Crystal record: Cd4MgZnSe2Te4 (P3m1)

This crystal was built from Cd2ZnSeTe2 (P3m1; itself made from CdTe by substitution) by replacing 50% of the Zn by Mg in an ordered pattern.

Structure relaxed by PBEsol in the program GPAW. Also run on that structure: the hybrid HSE06@PBE (GPAW). Relaxed separately: the machine-learned potential PET-OMAD-S.

Computing times, on virtual CPUs of a shared server
Method | k-points | One run
PBEsol (GPAW) | 7×7×1 | 2.7 min on 2 CPUs
GLLB-SC (GPAW) | 7×7×1 | 94 s on 2 CPUs
HSE06@PBE (GPAW) | 4×4×1 | 1.7 min on 4 CPUs
PET-OMAD-S | n/a | under 1 s on 1 CPU
One run is the wall time to compute the 12-atom cell from scratch, at fixed geometry with those k-points, plus any analysis of its bands, orbitals and charges, which differs between methods.

Spin-orbit coupling is left out of the properties listed below, though the crystal holds Te.

data_Cd4MgZnSe2Te4
_symmetry_space_group_name_H-M 'P3m1'
_symmetry_Int_Tables_number 156
_cell_length_a 4.421
_cell_length_b 4.421
_cell_length_c 21.629
_cell_angle_alpha 90
_cell_angle_beta 90
_cell_angle_gamma 120
loop_
_atom_site_label
_atom_site_fract_x
_atom_site_fract_y
_atom_site_fract_z
Mg1 0 0 0.9977
Zn1 0.3333 0.6667 0.6757
Se1 0 0 0.8788
Se2 0.3333 0.6667 0.0288
Cd1 0.6667 0.3333 0.8419
Cd2 0 0 0.5057
Cd3 0.6667 0.3333 0.3281
Cd4 0.3333 0.6667 0.1503
Te1 0.6667 0.3333 0.7122
Te2 0.3333 0.6667 0.5543
Te3 0 0 0.377
Te4 0.6667 0.3333 0.1994

Method | Band gap (eV) | Formation energy (eV/atom) | Volume per atom (Å³) | Bulk modulus (GPa)
PBEsol | 0.47 | −0.533 | 30.51 | n/a
HSE06@PBE | 1.26 | n/a | n/a | n/a
PET-OMAD-S | n/a | −0.532 | 30.77 | 43

In PBEsol the gap is direct; the valence edge is mainly Te p; the conduction edge is mainly Cd s and Te s.

At 0 K, PET-OMAD-S finds no imaginary vibration in a supercell of 48 atoms. Its PBEsol energy of mixing from Cd2ZnSeTe2 and Cd2MgSeTe2 in the P3m1 structure is −21 meV/atom.